Relaxed structures: Ti4Mo3

Biaxial strain was applied to Ti4Mo3 in the (010) plane. Positive strain is tensile. The atoms and the rest of the lattice relaxed, so that the only stress is the imposed one.

Ti4Mo3 (Cm), relaxed in PBEsol:
{"group": "Cm", "cell": {"a": 9.948, "b": 3.146, "c": 7.108, "beta": 99.0}, "sites": [["Mo", "2a", 0.2118, 0.5, 0.1189], ["Mo", "2a", 0.3456, 0.5, 0.5474], ["Mo", "2a", 0.4133, 0, 0.268], ["Ti", "2a", 0.0402, 0.5, 0.6874], ["Ti", "2a", 0.1361, 0, 0.4017], ["Ti", "2a", 0.273, 0, 0.8344], ["Ti", "2a", 0.4999, 0.5, 0.9997]]}

Ti4Mo3 (Cm), relaxed in HSE06:
{"group": "Cm", "cell": {"a": 10.029, "b": 3.158, "c": 7.177, "beta": 98.64}, "sites": [["Mo", "2a", 0.2158, 0.5, 0.1204], ["Mo", "2a", 0.3443, 0.5, 0.545], ["Mo", "2a", 0.4129, 0, 0.2687], ["Ti", "2a", 0.0042, 0, 0.0039], ["Ti", "2a", 0.0343, 0.5, 0.6846], ["Ti", "2a", 0.1358, 0, 0.4], ["Ti", "2a", 0.2726, 0, 0.8347]]}

Ti4Mo3 (Cm), -2% biaxial strain in the (010) plane, relaxed in r2SCAN:
{"group": "Cm", "cell": {"a": 9.837, "b": 3.224, "c": 7.046, "beta": 99.0}, "sites": [["Mo", "2a", 0.2122, 0.5, 0.1187], ["Mo", "2a", 0.3449, 0.5, 0.5487], ["Mo", "2a", 0.4131, 0, 0.2681], ["Ti", "2a", 0.0006, 0, 0.9991], ["Ti", "2a", 0.0406, 0.5, 0.6876], ["Ti", "2a", 0.135, 0, 0.4017], ["Ti", "2a", 0.2734, 0, 0.8337]]}

Ti4Mo3 (Cm), -2% biaxial strain in the (010) plane, relaxed in PBEsol:
{"group": "Cm", "cell": {"a": 9.749, "b": 3.198, "c": 6.966, "beta": 98.99}, "sites": [["Mo", "2a", 0.2104, 0.5, 0.1179], ["Mo", "2a", 0.3455, 0.5, 0.5496], ["Mo", "2a", 0.4138, 0, 0.268], ["Ti", "2a", 0.0428, 0.5, 0.6888], ["Ti", "2a", 0.1351, 0, 0.402], ["Ti", "2a", 0.2734, 0, 0.8338], ["Ti", "2a", 0.4989, 0.5, 0.9973]]}

Ti4Mo3 (Cm), -2% biaxial strain in the (010) plane, relaxed in HSE06:
{"group": "Cm", "cell": {"a": 9.827, "b": 3.205, "c": 7.035, "beta": 98.66}, "sites": [["Mo", "2a", 0.2145, 0.5, 0.1194], ["Mo", "2a", 0.3442, 0.5, 0.5473], ["Mo", "2a", 0.4132, 0, 0.2687], ["Ti", "2a", 0.0031, 0, 0.0016], ["Ti", "2a", 0.0369, 0.5, 0.6861], ["Ti", "2a", 0.1349, 0, 0.4004], ["Ti", "2a", 0.273, 0, 0.834]]}

Ti4Mo3 (Cm), -1% biaxial strain in the (010) plane, relaxed in r2SCAN:
{"group": "Cm", "cell": {"a": 9.938, "b": 3.198, "c": 7.118, "beta": 99.0}, "sites": [["Mo", "2a", 0.2129, 0.5, 0.1192], ["Mo", "2a", 0.3449, 0.5, 0.5475], ["Mo", "2a", 0.4128, 0, 0.2681], ["Ti", "2a", 0.0012, 0, 0.0003], ["Ti", "2a", 0.0392, 0.5, 0.6869], ["Ti", "2a", 0.1355, 0, 0.4016], ["Ti", "2a", 0.2732, 0, 0.8339]]}

Ti4Mo3 (Cm), -1% biaxial strain in the (010) plane, relaxed in PBEsol:
{"group": "Cm", "cell": {"a": 9.848, "b": 3.171, "c": 7.037, "beta": 98.99}, "sites": [["Mo", "2a", 0.2111, 0.5, 0.1184], ["Mo", "2a", 0.3456, 0.5, 0.5485], ["Mo", "2a", 0.4135, 0, 0.268], ["Ti", "2a", 0.0415, 0.5, 0.6881], ["Ti", "2a", 0.1356, 0, 0.4019], ["Ti", "2a", 0.2732, 0, 0.8341], ["Ti", "2a", 0.4994, 0.5, 0.9985]]}

Ti4Mo3 (Cm), -1% biaxial strain in the (010) plane, relaxed in HSE06:
{"group": "Cm", "cell": {"a": 9.927, "b": 3.18, "c": 7.107, "beta": 98.66}, "sites": [["Mo", "2a", 0.215, 0.5, 0.1199], ["Mo", "2a", 0.3444, 0.5, 0.5462], ["Mo", "2a", 0.413, 0, 0.2687], ["Ti", "2a", 0.0036, 0, 0.0029], ["Ti", "2a", 0.0356, 0.5, 0.6853], ["Ti", "2a", 0.1354, 0, 0.4002], ["Ti", "2a", 0.2728, 0, 0.8344]]}

Ti4Mo3 (Cm), +1% biaxial strain in the (010) plane, relaxed in r2SCAN:
{"group": "Cm", "cell": {"a": 10.138, "b": 3.149, "c": 7.261, "beta": 99.0}, "sites": [["Mo", "2a", 0.2143, 0.5, 0.1205], ["Mo", "2a", 0.3448, 0.5, 0.545], ["Mo", "2a", 0.4123, 0, 0.268], ["Ti", "2a", 0.0024, 0, 0.0026], ["Ti", "2a", 0.0367, 0.5, 0.6857], ["Ti", "2a", 0.1362, 0, 0.4017], ["Ti", "2a", 0.273, 0, 0.834]]}

Ti4Mo3 (Cm), +1% biaxial strain in the (010) plane, relaxed in PBEsol:
{"group": "Cm", "cell": {"a": 10.047, "b": 3.122, "c": 7.179, "beta": 98.99}, "sites": [["Mo", "2a", 0.2125, 0.5, 0.1195], ["Mo", "2a", 0.3456, 0.5, 0.5461], ["Mo", "2a", 0.413, 0, 0.268], ["Ti", "2a", 0.0004, 0, 0.0009], ["Ti", "2a", 0.0389, 0.5, 0.6869], ["Ti", "2a", 0.1364, 0, 0.4016], ["Ti", "2a", 0.2729, 0, 0.8346]]}

Ti4Mo3 (Cm), +1% biaxial strain in the (010) plane, relaxed in HSE06:
{"group": "Cm", "cell": {"a": 10.127, "b": 3.135, "c": 7.251, "beta": 98.66}, "sites": [["Mo", "2a", 0.2164, 0.5, 0.1212], ["Mo", "2a", 0.3442, 0.5, 0.5437], ["Mo", "2a", 0.4127, 0, 0.2686], ["Ti", "2a", 0.0047, 0, 0.005], ["Ti", "2a", 0.0332, 0.5, 0.684], ["Ti", "2a", 0.1361, 0, 0.4003], ["Ti", "2a", 0.2725, 0, 0.8346]]}

Ti4Mo3 (Cm), +2% biaxial strain in the (010) plane, relaxed in r2SCAN:
{"group": "Cm", "cell": {"a": 10.239, "b": 3.125, "c": 7.333, "beta": 99.0}, "sites": [["Mo", "2a", 0.2151, 0.5, 0.1213], ["Mo", "2a", 0.3446, 0.5, 0.5437], ["Mo", "2a", 0.412, 0, 0.268], ["Ti", "2a", 0.0029, 0, 0.0036], ["Ti", "2a", 0.0357, 0.5, 0.6852], ["Ti", "2a", 0.1364, 0, 0.4022], ["Ti", "2a", 0.2731, 0, 0.8336]]}

Ti4Mo3 (Cm), +2% biaxial strain in the (010) plane, relaxed in PBEsol:
{"group": "Cm", "cell": {"a": 10.147, "b": 3.097, "c": 7.25, "beta": 98.99}, "sites": [["Mo", "2a", 0.2132, 0.5, 0.1201], ["Mo", "2a", 0.3455, 0.5, 0.5448], ["Mo", "2a", 0.4127, 0, 0.268], ["Ti", "2a", 0.0009, 0, 0.002], ["Ti", "2a", 0.0379, 0.5, 0.6864], ["Ti", "2a", 0.1367, 0, 0.4018], ["Ti", "2a", 0.273, 0, 0.8345]]}

Ti4Mo3 (Cm), +2% biaxial strain in the (010) plane, relaxed in HSE06:
{"group": "Cm", "cell": {"a": 10.228, "b": 3.111, "c": 7.322, "beta": 98.66}, "sites": [["Mo", "2a", 0.2172, 0.5, 0.1223], ["Mo", "2a", 0.3439, 0.5, 0.5424], ["Mo", "2a", 0.4123, 0, 0.2682], ["Ti", "2a", 0.0053, 0, 0.0059], ["Ti", "2a", 0.032, 0.5, 0.6834], ["Ti", "2a", 0.1364, 0, 0.4013], ["Ti", "2a", 0.2726, 0, 0.8341]]}

Ti4Mo3 (Cm), +2% biaxial strain in the (010) plane, other dimensions held, relaxed in r2SCAN:
{"group": "Cm", "cell": {"a": 10.239, "b": 3.173, "c": 7.333, "beta": 99.0}, "sites": [["Mo", "2a", 0.2154, 0.5, 0.1213], ["Mo", "2a", 0.3448, 0.5, 0.5438], ["Mo", "2a", 0.4118, 0, 0.2679], ["Ti", "2a", 0.0031, 0, 0.004], ["Ti", "2a", 0.0352, 0.5, 0.6847], ["Ti", "2a", 0.1365, 0, 0.4014], ["Ti", "2a", 0.2731, 0, 0.8343]]}

Ti4Mo3 (Cm), +2% biaxial strain in the (010) plane, other dimensions held, relaxed in PBEsol:
{"group": "Cm", "cell": {"a": 10.147, "b": 3.146, "c": 7.25, "beta": 98.99}, "sites": [["Mo", "2a", 0.2134, 0.5, 0.1202], ["Mo", "2a", 0.3457, 0.5, 0.5448], ["Mo", "2a", 0.4124, 0, 0.2679], ["Ti", "2a", 0.0012, 0, 0.0025], ["Ti", "2a", 0.0373, 0.5, 0.686], ["Ti", "2a", 0.1367, 0, 0.4012], ["Ti", "2a", 0.273, 0, 0.8349]]}

Ti4Mo3 (Cm), +2% biaxial strain in the (010) plane, other dimensions held, relaxed in HSE06:
{"group": "Cm", "cell": {"a": 10.228, "b": 3.158, "c": 7.322, "beta": 98.66}, "sites": [["Mo", "2a", 0.2174, 0.5, 0.1221], ["Mo", "2a", 0.3443, 0.5, 0.5425], ["Mo", "2a", 0.4123, 0, 0.2683], ["Ti", "2a", 0.0053, 0, 0.0064], ["Ti", "2a", 0.0316, 0.5, 0.6828], ["Ti", "2a", 0.1364, 0, 0.4], ["Ti", "2a", 0.2726, 0, 0.8353]]}
